Relaxed structures: HfSn3S8

One point defect at a time was put into HfSn3S8: S vacancy (site 4 of 8); Sn vacancy (site 1 of 3). The perfect cell has 24 atoms. Its lattice was held, and the atoms relaxed.

A neutral S vacancy (site 4 of 8) in HfSn3S8 (Pm), 24-atom cell, relaxed in r2SCAN+D3(BJ):
23
Lattice="0 7.2946 0 -6.3559 3.6473 -0.0248 0.0455 -3.6473 11.9208" pbc="T T T"
S -6.336 7.258 0.038
S -6.328 10.903 0.047
S -3.196 5.426 0.062
S -3.192 9.087 0.059
Sn -1.036 1.785 1.503
Hf -4.211 3.604 1.528
Sn -1.039 5.434 1.512
Hf -4.209 7.255 1.497
S -5.243 9.068 2.947
S -2.076 3.601 2.965
S -5.239 5.437 2.966
S -2.092 7.265 2.959
S 0.016 -0.318 5.934
S -2.877 5.327 5.921
S -3.168 1.857 6.001
Sn -5.383 5.661 6.842
Sn -2.099 0.008 7.407
Sn -5.204 1.994 7.656
Sn -2.288 3.667 7.671
S -4.246 0.05 8.815
S -1.072 1.87 8.829
S -4.412 3.978 8.87
S -1.045 -1.824 8.963

A neutral S vacancy (site 4 of 8) in HfSn3S8 (Pm), 24-atom cell, relaxed in rVV10:
23
Lattice="0 7.4268 0 -6.4858 3.7134 -0.0329 0.0622 -3.7134 11.7747" pbc="T T T"
S -6.423 3.679 0.003
S -3.276 5.524 0.027
S -6.434 7.393 -0.01
S -3.273 9.256 0.022
Sn -1.057 1.822 1.482
Hf -4.293 3.666 1.515
Sn -1.059 5.536 1.497
Hf -4.289 7.385 1.472
S -5.332 9.229 2.938
S -2.141 3.663 2.973
S -5.326 5.542 2.966
S -2.164 7.405 2.965
S 0.008 -0.365 5.798
S -2.885 5.419 5.782
S -3.228 1.901 5.883
Sn -5.458 5.721 6.663
Sn -2.141 0.023 7.318
Sn -5.315 2.036 7.58
Sn -2.328 3.744 7.599
S -4.352 0.034 8.721
S -1.06 1.917 8.742
S -4.499 4.059 8.797
S -1.069 -1.842 8.921

A neutral Sn vacancy (site 1 of 3) in HfSn3S8 (Pm), 24-atom cell, spin-polarized, relaxed in r2SCAN+D3(BJ):
23
Lattice="0 7.2946 0 -6.3559 3.6473 -0.0248 0.0455 -3.6473 11.9208" pbc="T T T"
S -0.495 3.651 0.045
S -3.726 5.471 0.019
S -0.495 7.29 0.045
S -3.706 9.118 0.008
Sn -1.555 1.824 1.484
Hf -4.733 3.647 1.474
Sn -1.555 5.471 1.485
Hf -4.733 7.295 1.474
S -2.612 3.651 2.925
S -5.761 5.471 2.938
S -2.612 7.291 2.925
S -5.739 9.118 2.929
S -1.845 5.471 5.792
S -2.618 1.824 5.935
S -5.298 4.026 6.509
S -5.298 6.916 6.509
Sn -1.545 0 7.444
Sn -4.723 1.824 7.428
Sn -1.545 3.647 7.444
S -4.146 4.024 8.353
S -4.146 6.918 8.353
S -0.469 -1.824 8.952
S -1.24 1.824 9.095

A neutral Sn vacancy (site 1 of 3) in HfSn3S8 (Pm), 24-atom cell, spin-polarized, relaxed in rVV10:
23
Lattice="0 7.4268 0 -6.4858 3.7134 -0.0329 0.0622 -3.7134 11.7747" pbc="T T T"
S -0.48 3.725 0.001
S -0.48 7.415 0.001
Hf -4.83 3.714 1.448
Hf -4.83 7.427 1.448
Sn -1.588 1.857 1.463
Sn -1.587 5.57 1.464
S -2.694 3.724 2.927
S -5.868 5.57 2.932
S -2.694 7.416 2.927
S -5.831 9.284 2.92
S -1.876 5.57 5.665
S -2.673 1.857 5.81
S -5.372 4.124 6.392
S -5.372 7.017 6.392
Sn -4.806 1.857 7.332
Sn -1.563 0 7.352
Sn -1.563 3.713 7.352
S -4.237 4.122 8.278
S -4.237 7.018 8.278
S -0.451 -1.857 8.892
S -1.247 1.857 9.037
S -3.731 5.57 11.738
S -3.767 1.857 11.752
